Crystal record: Ti3Rh6Fe2Co (C2/m)

This crystal was derived from TiRh2Co (P4/mmm) by replacing 66.7% of the Co by Fe in an ordered pattern.

Structure relaxed by PBEsol in a DFT program. Relaxed separately: the machine-learned potential PET-OMat-S.

Computing times, on virtual CPUs of a shared AMD EPYC server
Method | k-points | One run
PBEsol | 7×7×5 | 1.8 min on 2 CPUs
PET-OMat-S | n/a | under 1 s on 1 CPU
PBEsol+DMFT (w2dynamics) | 8×8×6 | not given
One run is the wall time to compute the 12-atom cell from scratch, at fixed geometry with those k-points, plus any analysis of its bands, orbitals and charges, which differs between methods. DMFT's k-points and times are for primitive cells, which can have fewer atoms, and one run covers its bands and all the iterations of its loop.

The density of states is a broadened average over interpolated bands, and can be 20% or more from the value at the Fermi level itself. Bulk Ti3Rh6Fe2Co was computed with parallel spins. At its relaxed geometry under PBEsol, the lower of two antiparallel starts ends within 15 meV per magnetic atom, so the true order is left open.

Property | PBEsol | PET-OMat-S
Formation energy (eV/atom) | −0.493 | −0.491
Spin moment per atom (μB) | 0.37 | n/a
Volume per atom (Å³) | 13.10 | 13.71
Bulk modulus (GPa) | 225 | 152
Density of states within 0.4 eV of E_F (states/eV per atom) | 1.06 | n/a
Shear modulus (GPa) | 111 | 85
Debye temperature from elasticity (K) | 473 | 416

It has no band gap in PBEsol, and the states at the Fermi level are mainly Rh d and Fe d. Dynamical mean-field theory (PBEsol+DMFT in w2dynamics; U = 7.3 eV and J = 0.88 eV on Co d; U = 6.6 eV and J = 0.82 eV on Fe d; U = 4.5 eV and J = 0.67 eV on Rh d; U = 3.7 eV and J = 0.57 eV on Ti d) describes the paramagnet at 600 K. Such results depend on U and J. The paramagnet is a metal whose carriers scatter strongly off the large moments of Fe, so no mass enhancement is given. It has unscreened d moments of up to 2.0 μB.

At 0 K, PBEsol finds no imaginary vibration at the zone centre.

data_Ti3Rh6Fe2Co
_symmetry_space_group_name_H-M 'C2/m'
_symmetry_Int_Tables_number 12
_cell_length_a 8.991
_cell_length_b 5.398
_cell_length_c 6.488
_cell_angle_alpha 90
_cell_angle_beta 93.46
_cell_angle_gamma 90
loop_
_atom_site_label
_atom_site_fract_x
_atom_site_fract_y
_atom_site_fract_z
Ti1 0.3411 0 0.3243
Ti2 0 0 0
Fe1 0.1618 0 0.666
Co1 0 0.5 0
Rh1 0.0875 0.2501 0.335
Rh2 0.25 0.25 0